Relaxed structures: CuGeO3

Biaxial strain was applied to CuGeO3 in the (001) plane. Positive strain is tensile. The atoms and the rest of the lattice relaxed, so that the only stress is the imposed one.

CuGeO3 (Pmma), -1% biaxial strain in the (001) plane, spin-polarized, not the ground state, relaxed in r2SCAN+D3(BJ):
{"group": "Pmma", "cell": {"a": 8.167, "b": 2.908, "c": 4.894}, "sites": [["Cu", "2a", 0, 0, 0], ["Ge", "2f", 0.25, 0.5, 0.4322], ["O", "2e", 0.25, 0, 0.6387], ["O", "4j", 0.0763, 0.5, 0.225]]}

CuGeO3 (Pmma), -1% biaxial strain in the (001) plane, spin-polarized, not the ground state, relaxed in rVV10:
{"group": "Pmma", "cell": {"a": 8.246, "b": 2.968, "c": 4.997}, "sites": [["Cu", "2a", 0, 0, 0], ["Ge", "2f", 0.25, 0.5, 0.4313], ["O", "2e", 0.25, 0, 0.638], ["O", "4j", 0.073, 0.5, 0.2264]]}

CuGeO3 (Pmma), -1% biaxial strain in the (001) plane, spin-polarized, not the ground state, relaxed in HSE06+D3(BJ):
{"group": "Pmma", "cell": {"a": 8.265, "b": 2.903, "c": 4.853}, "sites": [["Cu", "2a", 0, 0, 0], ["Ge", "2f", 0.25, 0.5, 0.4305], ["O", "2e", 0.25, 0, 0.6376], ["O", "4j", 0.0796, 0.5, 0.2223]]}

CuGeO3 (Pmma), -0.5% biaxial strain in the (001) plane, spin-polarized, not the ground state, relaxed in r2SCAN+D3(BJ):
{"group": "Pmma", "cell": {"a": 8.208, "b": 2.922, "c": 4.869}, "sites": [["Cu", "2a", 0, 0, 0], ["Ge", "2f", 0.25, 0.5, 0.4318], ["O", "2e", 0.25, 0, 0.6381], ["O", "4j", 0.0769, 0.5, 0.2241]]}

CuGeO3 (Pmma), -0.5% biaxial strain in the (001) plane, spin-polarized, not the ground state, relaxed in rVV10:
{"group": "Pmma", "cell": {"a": 8.287, "b": 2.983, "c": 4.97}, "sites": [["Cu", "2a", 0, 0, 0], ["Ge", "2f", 0.25, 0.5, 0.431], ["O", "2e", 0.25, 0, 0.6377], ["O", "4j", 0.0737, 0.5, 0.2256]]}

CuGeO3 (Pmma), -0.5% biaxial strain in the (001) plane, spin-polarized, not the ground state, relaxed in HSE06+D3(BJ):
{"group": "Pmma", "cell": {"a": 8.307, "b": 2.917, "c": 4.83}, "sites": [["Cu", "2a", 0, 0, 0], ["Ge", "2f", 0.25, 0.5, 0.4298], ["O", "2e", 0.25, 0, 0.6367], ["O", "4j", 0.0802, 0.5, 0.2212]]}

CuGeO3 (Pmma), +0.5% biaxial strain in the (001) plane, spin-polarized, not the ground state, relaxed in r2SCAN+D3(BJ):
{"group": "Pmma", "cell": {"a": 8.291, "b": 2.952, "c": 4.819}, "sites": [["Cu", "2a", 0, 0, 0], ["Ge", "2f", 0.25, 0.5, 0.4309], ["O", "2e", 0.25, 0, 0.6369], ["O", "4j", 0.0782, 0.5, 0.2222]]}

CuGeO3 (Pmma), +0.5% biaxial strain in the (001) plane, spin-polarized, not the ground state, relaxed in rVV10:
{"group": "Pmma", "cell": {"a": 8.37, "b": 3.013, "c": 4.917}, "sites": [["Cu", "2a", 0, 0, 0], ["Ge", "2f", 0.25, 0.5, 0.4305], ["O", "2e", 0.25, 0, 0.6372], ["O", "4j", 0.075, 0.5, 0.224]]}

CuGeO3 (Pmma), +0.5% biaxial strain in the (001) plane, spin-polarized, not the ground state, relaxed in HSE06+D3(BJ):
{"group": "Pmma", "cell": {"a": 8.39, "b": 2.947, "c": 4.781}, "sites": [["Cu", "2a", 0, 0, 0], ["Ge", "2f", 0.25, 0.5, 0.4287], ["O", "2e", 0.25, 0, 0.6351], ["O", "4j", 0.0814, 0.5, 0.219]]}

CuGeO3 (Pmma), +1% biaxial strain in the (001) plane, spin-polarized, not the ground state, relaxed in r2SCAN+D3(BJ):
{"group": "Pmma", "cell": {"a": 8.332, "b": 2.966, "c": 4.793}, "sites": [["Cu", "2a", 0, 0, 0], ["Ge", "2f", 0.25, 0.5, 0.4305], ["O", "2e", 0.25, 0, 0.6364], ["O", "4j", 0.0789, 0.5, 0.2212]]}

CuGeO3 (Pmma), +1% biaxial strain in the (001) plane, spin-polarized, not the ground state, relaxed in rVV10:
{"group": "Pmma", "cell": {"a": 8.412, "b": 3.028, "c": 4.89}, "sites": [["Cu", "2a", 0, 0, 0], ["Ge", "2f", 0.25, 0.5, 0.4301], ["O", "2e", 0.25, 0, 0.6368], ["O", "4j", 0.0757, 0.5, 0.2231]]}

CuGeO3 (Pmma), +1% biaxial strain in the (001) plane, spin-polarized, not the ground state, relaxed in HSE06+D3(BJ):
{"group": "Pmma", "cell": {"a": 8.432, "b": 2.961, "c": 4.757}, "sites": [["Cu", "2a", 0, 0, 0], ["Ge", "2f", 0.25, 0.5, 0.4283], ["O", "2e", 0.25, 0, 0.6345], ["O", "4j", 0.0821, 0.5, 0.2179]]}

CuGeO3 (Pmma), +1% biaxial strain in the (001) plane, other dimensions held, spin-polarized, not the ground state, relaxed in r2SCAN+D3(BJ):
{"group": "Pmma", "cell": {"a": 8.332, "b": 2.966, "c": 4.844}, "sites": [["Cu", "2a", 0, 0, 0], ["Ge", "2f", 0.25, 0.5, 0.4268], ["O", "2e", 0.25, 0, 0.6303], ["O", "4j", 0.0787, 0.5, 0.2196]]}

CuGeO3 (Pmma), +1% biaxial strain in the (001) plane, other dimensions held, spin-polarized, not the ground state, relaxed in rVV10:
{"group": "Pmma", "cell": {"a": 8.412, "b": 3.028, "c": 4.944}, "sites": [["Cu", "2a", 0, 0, 0], ["Ge", "2f", 0.25, 0.5, 0.4263], ["O", "2e", 0.25, 0, 0.6306], ["O", "4j", 0.0755, 0.5, 0.2214]]}

CuGeO3 (Pmma), +1% biaxial strain in the (001) plane, other dimensions held, spin-polarized, not the ground state, relaxed in HSE06+D3(BJ):
{"group": "Pmma", "cell": {"a": 8.432, "b": 2.961, "c": 4.805}, "sites": [["Cu", "2a", 0, 0, 0], ["Ge", "2f", 0.25, 0.5, 0.4246], ["O", "2e", 0.25, 0, 0.6286], ["O", "4j", 0.0819, 0.5, 0.2163]]}
